Crystal record: Co9B2Ge4 (I-42m)

The starting structure is a calculated one, made by putting other elements into a structure from the Materials Project or the Crystallography Open Database and relaxing it with the learned potential PET-OMat.

We optimised the atoms and lattice with plane-wave r2SCAN in VASP, keeping the symmetry. We then ran BEEF-vdW (VASP) on the result. For comparison we relaxed it with PBEsol (GPAW) and the machine-learned potential SevenNet-0.

Computing times, on virtual CPUs of a shared AMD EPYC server
Method | k-points | One run
r2SCAN (VASP) | 9×9×9 | not given
r2SCAN (GPAW) | 9×9×9 | 22 min on 8 CPUs
PBEsol (GPAW) | 9×9×9 | 7.5 min on 8 CPUs
BEEF-vdW (VASP) | 9×9×9 | not given
SevenNet-0 | n/a | under 1 s on 1 CPU
PBEsol+DMFT (w2dynamics) | 10×10×10 | not given
One run is the wall time to compute the 15-atom cell from scratch, at fixed geometry with those k-points, plus any analysis of its bands, orbitals and charges, which differs between methods. DMFT's k-points and times are for primitive cells, which can have fewer atoms, and one run covers its bands and all the iterations of its loop.

r2SCAN tends to overstate a metal's moments. BEEF-vdW is a GGA with nonlocal correlation for dispersion forces, fitted with surface chemistry in mind. The density of states is a broadened average over interpolated bands, and can be 20% or more from the value at the Fermi level itself. The spins were started parallel, and another order may lie lower.

Property | r2SCAN | PBEsol | SevenNet-0 | BEEF-vdW
Formation energy (eV/atom) | −0.145 | −0.293 | −0.299 | n/a
Spin moment per atom (μB) | 0.46 | 0.28 | n/a | 0.35
Volume per atom (Å³) | 10.69 | 10.55 | 10.83 | n/a
Bulk modulus (GPa) | n/a | n/a | 188 | n/a
Density of states within 0.4 eV of E_F (states/eV per atom) | 0.59 | 0.88 | n/a | 0.82

It has no band gap in r2SCAN, and the states at the Fermi level are mainly Co d. Dynamical mean-field theory (PBEsol+DMFT in w2dynamics; U = 7.3 eV and J = 0.88 eV on Co d) describes the paramagnet at 600 K. Such results depend on U and J. The paramagnet is a Fermi liquid. It has a mass enhancement of 1.5 and no large unscreened d moment.

At 0 K, SevenNet-0 finds no imaginary vibration at the zone centre.

The crystal is tetragonal (I-42m). Its primitive cell in fractional coordinates:
a, b, c = 6.489, 6.489, 6.489 Å; α, β, γ = 96.21°, 96.21°, 141.61°
B 0 0.5 0.5
B 0.5 0 0.5
Co 0 0 0
Co 0.8333 0.0583 0.3761
Co 0.5428 0.1667 0.225
Co 0.6822 0.4572 0.6239
Co 0.9417 0.3178 0.775
Co 0.3178 0.9417 0.775
Co 0.0583 0.8333 0.3761
Co 0.1667 0.5428 0.225
Co 0.4572 0.6822 0.6239
Ge 0.4523 0.4523 0.3078
Ge 0.8555 0.5477 0
Ge 0.1445 0.1445 0.6922
Ge 0.5477 0.8555 0